Crystal record: ZnLaLuSiO6 (R3)

ZnLaLuSiO6 was derived from MgLa2SiO6 (R-3) by replacing 50% of the La by Lu in an ordered pattern, then replacing Mg by Zn.

Our DFT code relaxed the cell in r2SCAN, with our DFT code's soft PAW datasets, plane waves to 500 eV, Gaussian smearing of 0.02 eV. That geometry also served for the hybrid HSE06 (our DFT code). A copy was also relaxed with PBEsol (our DFT code) and the machine-learned potential SevenNet-0.

Computing times, on virtual CPUs of a shared AMD EPYC server
Method | k-points | One run
r2SCAN (our DFT code) | 6×6×6 | 48 s on 1 CPU
PBEsol (our DFT code) | 6×6×6 | 31 s on 1 CPU
DD-r2SCANH (VASP) | 3×3×3 | not given
HSE06 (our DFT code) | 3×3×3 | 33 s on 1 CPU
HSE06+BSE (VASP) | 5×5×5 | not given
SevenNet-0 | n/a | under 1 s on 1 CPU
One run is the wall time to compute the 10-atom cell from scratch, at fixed geometry with those k-points, plus any analysis of its bands, orbitals and charges, which differs between methods. One run of DD-r2SCANH (VASP) leaves out the run for its permittivity. The time of a method with +BSE in its name includes its semilocal bands and screening, but not the run whose gap it borrows.

The crystal is trigonal (R3). Its primitive cell in fractional coordinates:
a, b, c = 5.313, 5.313, 5.313 Å; α, β, γ = 61.16°, 61.16°, 61.16°
O 0.276 0.6367 0.8188
O 0.712 0.33 0.203
O 0.8188 0.276 0.6367
O 0.203 0.712 0.33
O 0.6367 0.8188 0.276
O 0.33 0.203 0.712
Zn 0.0022 0.0022 0.0022
Si 0.5002 0.5002 0.5002
Lu 0.2694 0.2694 0.2694
La 0.7517 0.7517 0.7517

La has 3 O at 2.37 Å; Lu has 6 O at 2.24 to 2.36 Å; Zn has 6 O at 2.04 to 2.14 Å.

Band gap (eV): r2SCAN gives 5.10, HSE06 gives 6.20, PBEsol gives 4.34
Formation energy (eV/atom): r2SCAN gives −3.073, PBEsol gives −2.895, SevenNet-0 gives −2.859
Volume per atom (Å³): r2SCAN gives 10.88, PBEsol gives 10.80, SevenNet-0 gives 11.26
Mean static permittivity: r2SCAN gives 20.7, PBEsol gives 21.4
Bulk modulus (GPa): PBEsol gives 169, SevenNet-0 gives 160
Harmonic-mean electron mass (m_e): r2SCAN gives 0.508, PBEsol gives 0.472
Harmonic-mean hole mass (m_e): PBEsol gives 2.07

In r2SCAN the gap is indirect; the valence edge is mainly O p. Excitons were added by the Bethe-Salpeter equation (HSE06+BSE, in VASP), on PBEsol bands moved rigidly to the gap of HSE06. The equation's k-mesh and limited bands can put its refractive index 5% off, or 10% near the absorption edge. HSE06's gap is often 1 to 3 eV too narrow in a wide-gap crystal, and about 1 eV in a thin film, which puts the excitons too low by as much, and an index up to 15% too high. In HSE06+BSE, the mean refractive index at 589 nm is 2.11.

At 0 K, r2SCAN finds no imaginary vibration at the zone centre.